Relaxed structures: Hf3TiTe8

In a sheet of Hf3TiTe8, one Te atom in 24 (next to 3 Hf) was replaced by As, Se or Bi. All runs used one cell of 36 atoms, in which the atoms and the in-plane lattice relaxed.

A sheet of Hf3TiTe8, relaxed in r2SCAN:
36
Lattice="0 13.7084 0 -11.8719 -6.8542 0 0 0 16.6102" pbc="T T F"
Te -7.915 -4.569 6.544
Te -3.957 2.285 6.544
Te 0 9.139 6.544
Te -9.939 -1.169 6.588
Te -5.89 -1.169 6.588
Te -2.024 -1.169 6.588
Te -7.915 2.338 6.588
Te 0 2.338 6.588
Te -9.847 5.685 6.588
Te -5.982 5.685 6.588
Te -1.933 5.685 6.588
Te -3.957 9.192 6.588
Hf -9.893 -5.712 8.305
Hf -7.915 -2.285 8.305
Ti -3.957 -2.285 8.305
Hf -9.893 1.142 8.305
Hf -5.936 1.142 8.305
Hf -1.979 1.142 8.305
Ti -7.915 4.569 8.305
Hf -3.957 4.569 8.305
Ti 0 4.569 8.305
Hf -5.936 7.997 8.305
Hf -1.979 7.997 8.305
Hf 0 11.424 8.305
Te -9.939 -3.401 10.022
Te -5.89 -3.401 10.022
Te -3.957 -0.053 10.022
Te -9.847 3.454 10.022
Te -5.982 3.454 10.022
Te -1.933 3.454 10.022
Te -7.915 6.801 10.022
Te 0 6.801 10.022
Te -2.024 10.308 10.022
Te -7.915 0 10.067
Te 0 0 10.067
Te -3.957 6.854 10.067

A sheet of Hf3TiTe8, relaxed in PBEsol:
36
Lattice="0 13.2875 0 -11.5073 -6.6438 0 0 0 16.6102" pbc="T T F"
Te -7.672 -4.429 6.501
Te -9.638 -1.136 6.548
Te -5.705 -1.136 6.548
Te -1.967 -1.136 6.548
Te -3.836 2.215 6.501
Te -7.672 2.271 6.548
Te 0 2.271 6.548
Te -9.54 5.508 6.548
Te -5.803 5.508 6.548
Te -1.869 5.508 6.548
Te -3.836 8.915 6.548
Te 0 8.858 6.501
Hf -9.589 -5.536 8.305
Hf -7.672 -2.215 8.305
Ti -3.836 -2.215 8.305
Hf -9.589 1.107 8.305
Hf -5.754 1.107 8.305
Hf -1.918 1.107 8.305
Ti -7.672 4.429 8.305
Hf -3.836 4.429 8.305
Ti 0 4.429 8.305
Hf -5.754 7.751 8.305
Hf -1.918 7.751 8.305
Hf 0 11.073 8.305
Te -9.638 -3.294 10.062
Te -5.705 -3.294 10.062
Te -3.836 -0.057 10.062
Te -7.672 0 10.109
Te 0 0 10.109
Te -9.54 3.35 10.062
Te -5.803 3.35 10.062
Te -1.869 3.35 10.062
Te -7.672 6.587 10.062
Te -3.836 6.644 10.109
Te 0 6.587 10.062
Te -1.967 9.994 10.062

A sheet of Hf3TiTe8, relaxed in HSE12:
36
Lattice="0 13.725 0 -11.8862 -6.8625 0 0 0 16.6102" pbc="T T F"
Te -7.924 -4.575 6.553
Te -9.963 -1.177 6.601
Te -5.886 -1.177 6.601
Te -2.039 -1.177 6.601
Te -3.962 2.287 6.553
Te -7.924 2.354 6.601
Te 0 2.354 6.601
Te -9.848 5.686 6.601
Te -6.001 5.686 6.601
Te -1.924 5.686 6.601
Te -3.962 9.216 6.601
Te 0 9.15 6.553
Hf -9.905 -5.719 8.305
Hf -7.924 -2.287 8.305
Ti -3.962 -2.287 8.305
Hf -9.905 1.144 8.305
Hf -5.943 1.144 8.305
Hf -1.981 1.144 8.305
Ti -7.924 4.575 8.305
Hf -3.962 4.575 8.305
Ti 0 4.575 8.305
Hf -5.943 8.006 8.305
Hf -1.981 8.006 8.305
Hf 0 11.438 8.305
Te -9.963 -3.398 10.009
Te -5.886 -3.398 10.009
Te -3.962 -0.066 10.009
Te -9.848 3.464 10.009
Te -6.001 3.464 10.009
Te -1.924 3.464 10.009
Te -7.924 6.796 10.009
Te 0 6.796 10.009
Te -2.039 10.327 10.009
Te -7.924 0 10.057
Te 0 0 10.057
Te -3.962 6.863 10.057

As substituting for Te (next to 3 Hf) in a sheet of Hf3TiTe8, 1 in 24, relaxed in r2SCAN:
36
Lattice="0 13.6577 0 -11.8279 -6.8289 0 0 0 16.6102" pbc="T T F"
Te -7.918 -4.571 6.555
Te -9.905 -1.154 6.592
Te -5.876 -1.172 6.592
Te -2.045 -1.181 6.559
Te -7.875 2.326 6.592
Te -3.91 2.257 6.555
Te 0 2.362 6.559
Te -9.783 5.648 6.559
Te -5.951 5.657 6.592
Te -1.923 5.675 6.592
Te 0 9.143 6.555
Te -3.953 9.155 6.592
Hf -7.906 -2.297 8.312
Ti -3.937 -2.273 8.306
Hf -5.886 1.131 8.312
Hf -9.864 1.166 8.312
Hf -3.922 4.532 8.312
Ti 0 4.546 8.306
Ti -7.891 4.556 8.306
Hf -5.942 7.959 8.312
Hf -1.964 7.995 8.312
Hf -9.955 -5.747 8.353
Hf -1.873 1.081 8.353
Hf 0 11.495 8.353
As 0 0 9.798
Te -9.92 -3.396 10.037
Te -5.876 -3.392 10.031
Te -3.927 -0.064 10.037
Te -5.952 3.437 10.031
Te -1.908 3.433 10.037
Te -9.809 3.46 10.037
Te -7.901 6.765 10.037
Te 0 6.785 10.031
Te -2.019 10.289 10.037
Te -7.885 0 10.065
Te -3.943 6.829 10.065

As substituting for Te (next to 3 Hf) in a sheet of Hf3TiTe8, 1 in 24, relaxed in PBEsol:
36
Lattice="0 13.2587 0 -11.4824 -6.6294 0 0 0 16.6102" pbc="T T F"
Te -7.693 -4.441 6.516
Te -1.986 -1.147 6.525
Te -3.79 2.188 6.516
Te 0 2.293 6.525
Te -9.497 5.483 6.525
Te 0 8.883 6.516
Te -9.62 -1.119 6.553
Te -5.704 -1.142 6.553
Te -7.641 2.261 6.553
Te -5.779 5.487 6.553
Te -1.863 5.511 6.553
Te -3.841 8.89 6.553
Hf -7.678 -2.229 8.312
Ti -3.826 -2.209 8.305
Hf -9.573 1.134 8.312
Hf -5.713 1.094 8.312
Ti -7.657 4.421 8.305
Hf -3.804 4.401 8.312
Ti 0 4.418 8.305
Hf -5.769 7.724 8.312
Hf -1.909 7.764 8.312
Hf -9.654 -5.574 8.351
Hf -1.828 1.056 8.351
Hf 0 11.147 8.351
As 0 0 9.857
Te -9.634 -3.293 10.075
Te -5.7 -3.291 10.065
Te -3.814 -0.067 10.075
Te -7.655 0 10.102
Te -5.782 3.338 10.065
Te -1.849 3.336 10.075
Te -9.517 3.36 10.075
Te -7.669 6.562 10.075
Te -3.827 6.629 10.102
Te 0 6.582 10.065
Te -1.965 9.99 10.075

Se substituting for Te (next to 3 Hf) in a sheet of Hf3TiTe8, 1 in 24, relaxed in r2SCAN:
36
Lattice="0 13.6713 0 -11.8397 -6.8357 0 0 0 16.6102" pbc="T T F"
Te -7.903 -4.563 6.554
Te -9.91 -1.159 6.602
Te -5.881 -1.168 6.602
Te -2.037 -1.176 6.559
Te -7.888 2.326 6.602
Te -3.936 2.273 6.554
Te 0 2.353 6.559
Te -9.802 5.659 6.559
Te -5.959 5.668 6.602
Te -1.929 5.677 6.602
Te 0 9.126 6.554
Te -3.952 9.162 6.602
Hf -9.908 -5.72 8.303
Hf -7.9 -2.285 8.326
Ti -3.948 -2.279 8.31
Hf -9.869 1.149 8.326
Hf -5.91 1.136 8.326
Hf -1.932 1.116 8.303
Ti -7.892 4.557 8.31
Hf -3.939 4.55 8.326
Ti 0 4.558 8.31
Hf -5.929 7.972 8.326
Hf -1.971 7.985 8.326
Hf 0 11.44 8.303
Se 0 0 9.756
Te -9.924 -3.419 10.032
Te -5.872 -3.39 10.041
Te -3.917 -0.049 10.032
Te -5.968 3.446 10.041
Te -1.916 3.417 10.032
Te -9.839 3.468 10.032
Te -7.923 6.786 10.032
Te 0 6.78 10.041
Te -2.001 10.304 10.032
Te -7.893 0 10.085
Te -3.947 6.836 10.085

Se substituting for Te (next to 3 Hf) in a sheet of Hf3TiTe8, 1 in 24, relaxed in PBEsol:
36
Lattice="0 13.2638 0 -11.4868 -6.6319 0 0 0 16.6102" pbc="T T F"
Te -7.668 -4.427 6.512
Te -1.976 -1.141 6.526
Te -3.818 2.205 6.512
Te 0 2.282 6.526
Te -9.51 5.491 6.526
Te 0 8.855 6.512
Te -9.62 -1.13 6.56
Te -5.698 -1.134 6.56
Te -7.655 2.264 6.56
Te -5.789 5.498 6.56
Te -1.867 5.502 6.56
Te -3.831 8.896 6.56
Hf -9.611 -5.549 8.314
Hf -7.66 -2.216 8.321
Ti -3.822 -2.206 8.31
Hf -9.575 1.11 8.321
Hf -5.738 1.106 8.321
Hf -1.876 1.083 8.314
Ti -7.665 4.425 8.31
Hf -3.826 4.416 8.321
Ti 0 4.413 8.31
Hf -5.749 7.738 8.321
Hf -1.911 7.742 8.321
Hf 0 11.098 8.314
Se 0 0 9.818
Te -9.627 -3.309 10.071
Te -5.69 -3.285 10.076
Te -3.808 -0.051 10.071
Te -7.658 0 10.12
Te -5.797 3.347 10.076
Te -1.859 3.323 10.071
Te -9.539 3.36 10.071
Te -7.679 6.581 10.071
Te -3.829 6.632 10.12
Te 0 6.57 10.076
Te -1.948 9.992 10.071

Se substituting for Te (next to 3 Hf) in a sheet of Hf3TiTe8, 1 in 24, relaxed in HSE12:
36
Lattice="0 13.6899 0 -11.8558 -6.845 0 0 0 16.6102" pbc="T T F"
Te -7.913 -4.568 6.562
Te -9.936 -1.167 6.617
Te -5.877 -1.176 6.617
Te -2.054 -1.186 6.57
Te -7.899 2.343 6.617
Te -3.943 2.276 6.562
Te 0 2.372 6.57
Te -9.802 5.659 6.57
Te -5.979 5.669 6.617
Te -1.92 5.678 6.617
Te 0 9.137 6.562
Te -3.957 9.188 6.617
Hf -9.919 -5.727 8.297
Hf -7.909 -2.288 8.326
Ti -3.95 -2.28 8.312
Hf -9.883 1.148 8.326
Hf -5.92 1.14 8.326
Hf -1.937 1.118 8.297
Ti -7.906 4.565 8.312
Hf -3.947 4.557 8.326
Ti 0 4.561 8.312
Hf -5.936 7.985 8.326
Hf -1.973 7.993 8.326
Hf 0 11.453 8.297
Se 0 0 9.744
Te -9.949 -3.421 10.019
Te -5.867 -3.387 10.029
Te -3.919 -0.061 10.019
Te -1.907 3.424 10.019
Te -9.844 3.482 10.019
Te -5.989 3.458 10.029
Te -7.937 6.784 10.019
Te 0 6.775 10.029
Te -2.012 10.326 10.019
Te -7.904 0 10.077
Te -3.952 6.845 10.077

Bi substituting for Te (next to 3 Hf) in a sheet of Hf3TiTe8, 1 in 24, relaxed in r2SCAN:
36
Lattice="0 13.6814 0 -11.8485 -6.8407 0 0 0 16.6102" pbc="T T F"
Te -7.908 -4.566 6.542
Te -3.94 2.275 6.542
Te 0 9.132 6.542
Te -9.921 -1.151 6.588
Te -5.891 -1.176 6.588
Te -2.042 -1.179 6.556
Te -7.885 2.327 6.588
Te 0 2.358 6.556
Te -9.806 5.662 6.556
Te -5.957 5.665 6.588
Te -1.928 5.69 6.588
Te -3.964 9.167 6.588
Hf -9.911 -5.722 8.281
Hf -7.92 -2.289 8.308
Ti -3.959 -2.286 8.304
Hf -5.906 1.127 8.308
Hf -1.938 1.119 8.281
Hf -9.871 1.163 8.308
Ti -7.89 4.555 8.304
Hf -3.929 4.551 8.308
Ti 0 4.571 8.304
Hf -5.943 7.967 8.308
Hf -1.977 8.004 8.308
Hf 0 11.444 8.281
Te -9.945 -3.412 10.019
Te -5.888 -3.4 10.022
Te -3.921 -0.066 10.019
Te -5.96 3.441 10.022
Te -1.904 3.429 10.019
Te -9.831 3.478 10.019
Te -7.927 6.775 10.019
Te 0 6.799 10.022
Te -2.018 10.318 10.019
Te -7.899 0 10.071
Te -3.949 6.841 10.071
Bi 0 0 10.241

Bi substituting for Te (next to 3 Hf) in a sheet of Hf3TiTe8, 1 in 24, relaxed in PBEsol:
36
Lattice="0 13.2268 0 -11.4548 -6.6134 0 0 0 16.6102" pbc="T T F"
Te -7.621 -4.4 6.488
Te -1.987 -1.147 6.487
Te -3.834 2.213 6.488
Te 0 2.295 6.487
Te -9.468 5.466 6.487
Te 0 8.8 6.488
Te -9.588 -1.111 6.556
Te -5.699 -1.135 6.556
Te -7.623 2.246 6.556
Te -5.756 5.479 6.556
Te -1.867 5.502 6.556
Te -3.832 8.859 6.556
Hf -9.555 -5.517 8.221
Hf -1.9 1.097 8.221
Hf 0 11.033 8.221
Hf -7.649 -2.206 8.329
Ti -3.83 -2.211 8.302
Hf -9.54 1.114 8.329
Hf -5.72 1.092 8.329
Ti -7.625 4.402 8.302
Hf -3.806 4.408 8.329
Ti 0 4.423 8.302
Hf -5.735 7.705 8.329
Hf -1.915 7.727 8.329
Te -9.629 -3.331 10.058
Te -5.68 -3.28 10.082
Te -3.756 -0.06 10.058
Te -7.637 0 10.149
Te -5.774 3.334 10.082
Te -1.826 3.283 10.058
Te -9.525 3.391 10.058
Te -7.699 6.554 10.058
Te -3.818 6.613 10.149
Te 0 6.559 10.082
Te -1.93 10.004 10.058
Bi 0 0 10.284
